Orthorhombic In4GaBP6 from first principles

In4GaBP6 was derived from In4GaBAs6 (C222; itself made from In2GaAs3 by substitution) by replacing As by P.

How was it computed?
r2SCAN: meta-GGA DFT (our DFT code), gave the structure
G0W0@r2SCAN: many-body GW (VASP), at the r2SCAN geometry

Computing times, on virtual CPUs of a shared AMD EPYC server
Method | k-points | One run
r2SCAN (our DFT code) | 6×6×6 | 2.7 min on 1 CPU
PBEsol0+SOC (our DFT code) | 4×4×3 | 3.4 min on 8 CPUs
HSE06 (our DFT code) | 6×6×6 | 2.2 min on 8 CPUs
G0W0@r2SCAN (VASP) | 2×2×2 | not given
evGW0@r2SCAN (VASP) | 2×2×2 | not given
One run is the wall time to compute the 12-atom cell from scratch, at fixed geometry with those k-points, plus any analysis of its bands, orbitals and charges, which differs between methods.

The G0W0@r2SCAN gap is rough, as its basis and k-mesh aren't fully converged. The formation energy's elemental references include orthorhombic P. For the thermal conductivity, force constants were fitted to randomly displaced supercells, with k-meshes of their own, for the phonons' Boltzmann equation with three-phonon, four-phonon and isotope scattering. The crystal is perfect, ordered and at its 0 K volume, and conduction and scattering by electrons are left out. With r2SCAN or PBEsol, half of about 90 measured crystals came within a fifth and nine in ten within a factor of 2, not counting the softest and most anharmonic, for which no value is given. A random alloy can conduct several times less than an ordered one, and tens of times less if its masses differ widely. A learned potential lacks long-range dipole forces, and is typically 10 to 25% from DFT.

Where are the atoms?
{"space_group": "C222 (No. 21)", "abc_angstrom": [5.56, 17.085, 5.565], "angles": [90, 90, 90], "sites": [["B", "2a", 0, 0, 0], ["Ga", "2c", 0, 0.5, 0.5], ["P", "4k", 0.25, 0.25, 0.2604], ["P", "8l", 0.2773, 0.5659, 0.2195], ["In", "4g", 0, 0.3396, 0], ["In", "4h", 0, 0.1562, 0.5]]}

What is known of its stability?
At 0 K, r2SCAN finds no imaginary vibration at the zone centre.

What does the calculation predict?
Property | Method and value
Band gap (eV) | r2SCAN gives 0.93, G0W0@r2SCAN gives 1.36
Formation energy (eV/atom) | r2SCAN gives −0.255
Volume per atom (Å³) | r2SCAN gives 22.02
Mean lattice thermal conductivity at 300 K (W/(m K)) | r2SCAN gives 19.2

In r2SCAN the gap is direct; the valence edge is mainly P p. The self-consistent evGW0@r2SCAN in the program VASP gives a band gap of 1.40 eV. The hybrid PBEsol0+SOC in our DFT code disagrees on the band gap, giving 1.89 eV. Local-orbital LDA in the program CP2K disagrees on the band gap, giving 0.46 eV.